Orthorhombic La6HfSc2 from first principles

La6HfSc2 was modelled from La2Sc (Immm) by replacing 33.3% of the Sc by Hf in an ordered pattern.

How was it computed?
The geometry is from r2SCAN (VASP, 450 eV cutoff) under symmetry constraints. Single-point runs followed with the hybrid HSE06 (VASP). Values from PBEsol (VASP) and the machine-learned potential PET-OMat-S follow a separate relaxation.

Computing times, on virtual CPUs of a shared Intel Xeon server
Method | k-points | One run
r2SCAN (VASP) | 7×7×7 | 4.7 min on 12 CPUs
PBEsol (VASP) | 7×7×7 | 3.2 min on 8 CPUs
LAK (VASP) | 7×7×7 | 13 min on 6 CPUs
MS0 (VASP) | 7×7×7 | 3 min on 16 CPUs
HSE06 (VASP) | 6×6×6 | 2.1 h on 16 CPUs
PET-OMat-S | n/a | under 1 s on 1 CPU
One run is the wall time to compute the 9-atom cell from scratch, at fixed geometry with those k-points, plus any analysis of its bands, orbitals and charges, which differs between methods. HSE06 (VASP) takes its exact exchange from every second k-point along each axis.

HSE06 tends to make a metal's bands too wide and its moments too large, so a GGA is often nearer to measurement. The density of states is a broadened average over interpolated bands, and can be 20% or more from the value at the Fermi level itself.

What does the calculation predict?
Property | r2SCAN | HSE06 | PBEsol | PET-OMat-S
Formation energy (eV/atom) | 0.114 | n/a | 0.097 | 0.118
Volume per atom (Å³) | 31.99 | n/a | 29.67 | 32.10
Bulk modulus (GPa) | n/a | n/a | n/a | 31
Density of states within 0.4 eV of E_F (states/eV per atom) | 1.47 | 1.13 | 1.48 | n/a

It has no band gap in r2SCAN. It has none in HSE06 either. r2SCAN in the program GPAW has no result, as it didn't converge within the allowed steps.

What is known of its stability?
At 0 K, PET-OMat-S finds no imaginary vibration in a supercell of 72 atoms. In r2SCAN it is unstable against its elements.

Where are the atoms?
{"space_group": "Immm (No. 71)", "abc_angstrom": [4.963, 10.733, 10.813], "angles": [90, 90, 90], "sites": [["Hf", "2a", 0, 0, 0], ["Sc", "4i", 0, 0, 0.3205], ["La", "8l", 0, 0.3429, 0.3387], ["La", "4g", 0, 0.3342, 0]]}